Relaxed structures from a DFT study of ZnO (P63mc) with Ge on 2.08% of the Zn sites (8.8×10²⁰ cm⁻³); periodic array of neutral dopants, at the undoped r2SCAN lattice

They can include metastable forms, forms that only their symmetry keeps from distorting, and reference structures, such as a clean host or a free molecule. Many lattices were held, and may come from another functional.

A doped cell (1 Ge, 48 O and 47 Zn atoms), relaxed in r2SCAN on the undoped crystal's lattice:
96
Lattice="0 0 -10.4233 -9.7064 -5.604 0 -9.7064 5.604 0" pbc="T T T"
Zn -9.658 -3.712 -10.404
Zn -17.75 -0.904 -10.404
Zn -4.898 -0.904 -10.404
Ge -1.618 -0.934 -10.409
Zn -12.938 1.814 -10.404
Zn -9.71 1.814 -10.404
Zn -3.284 1.892 -10.404
O -1.618 -0.934 -8.598
O -6.472 -3.736 -8.452
O -14.56 -0.934 -8.465
O -11.324 -0.933 -8.452
O -8.089 -0.934 -8.465
O -6.47 1.868 -8.452
O -9.708 -3.744 -8.446
O -4.846 -0.931 -8.446
O -12.936 1.873 -8.446
O -9.713 1.873 -8.446
O -3.234 1.86 -8.446
O -8.096 4.673 -8.446
Zn -8.079 -4.664 -7.799
Zn -11.324 -4.615 -7.783
Zn -16.167 -1.869 -7.82
Zn -12.946 -1.859 -7.82
Zn -9.703 -1.859 -7.82
Zn -6.481 -1.869 -7.82
Zn -3.283 -1.895 -7.783
Zn -14.566 0.926 -7.82
Zn -11.324 0.922 -7.799
Zn -8.082 0.926 -7.82
Zn -4.863 0.94 -7.799
Zn -9.659 3.709 -7.783
O -8.087 -4.669 -5.83
O -16.18 -1.864 -5.847
O -12.944 -1.872 -5.847
O -9.704 -1.872 -5.847
O -6.468 -1.864 -5.847
O -3.229 -1.864 -5.834
O -14.555 0.934 -5.847
O -11.324 0.931 -5.83
O -8.093 0.934 -5.847
O -4.855 0.935 -5.83
O -1.618 0.926 -5.834
O -9.713 3.74 -5.834
Zn -9.697 -3.73 -5.208
Zn -6.463 -3.732 -5.222
Zn -17.785 -0.929 -5.208
Zn -14.56 -0.934 -5.222
Zn -11.324 -0.943 -5.222
Zn -8.089 -0.934 -5.222
Zn -4.863 -0.929 -5.208
Zn -1.618 -0.934 -5.199
Zn -12.943 1.857 -5.208
Zn -9.706 1.857 -5.208
Zn -6.479 1.872 -5.222
Zn -3.245 1.874 -5.208
O -9.71 -3.737 -3.221
O -6.47 -3.735 -3.244
O -14.56 -0.934 -3.241
O -11.324 -0.935 -3.244
O -8.089 -0.934 -3.241
O -4.85 -0.937 -3.221
O -1.618 -0.934 -3.209
O -12.943 1.872 -3.221
O -9.706 1.872 -3.221
O -6.472 1.869 -3.244
O -3.232 1.867 -3.221
O -8.092 4.667 -3.221
Zn -11.324 -4.659 -2.659
Zn -3.245 -1.873 -2.659
Zn -9.697 3.731 -2.659
Zn -8.079 -4.664 -2.621
Zn -12.942 -1.858 -2.622
Zn -9.706 -1.858 -2.622
Zn -6.48 -1.873 -2.622
Zn -14.568 0.929 -2.622
Zn -11.324 0.923 -2.621
Zn -8.08 0.929 -2.622
Zn -4.863 0.94 -2.621
Zn -6.462 3.731 -2.622
O -8.089 -4.67 -0.637
O -12.935 -1.883 -0.638
O -9.713 -1.883 -0.638
O -6.455 -1.867 -0.638
O -3.099 -1.789 -0.571
O -1.618 0.776 -0.571
O -14.55 0.947 -0.638
O -11.324 0.935 -0.637
O -8.098 0.947 -0.638
O -4.852 0.934 -0.637
O -6.487 3.738 -0.638
O -9.843 3.815 -0.571
Zn -6.465 -3.732 -0.002
Zn -14.56 -0.934 -0.016
Zn -11.324 -0.941 -0.002
Zn -8.089 -0.934 -0.016
Zn -6.477 1.872 -0.002
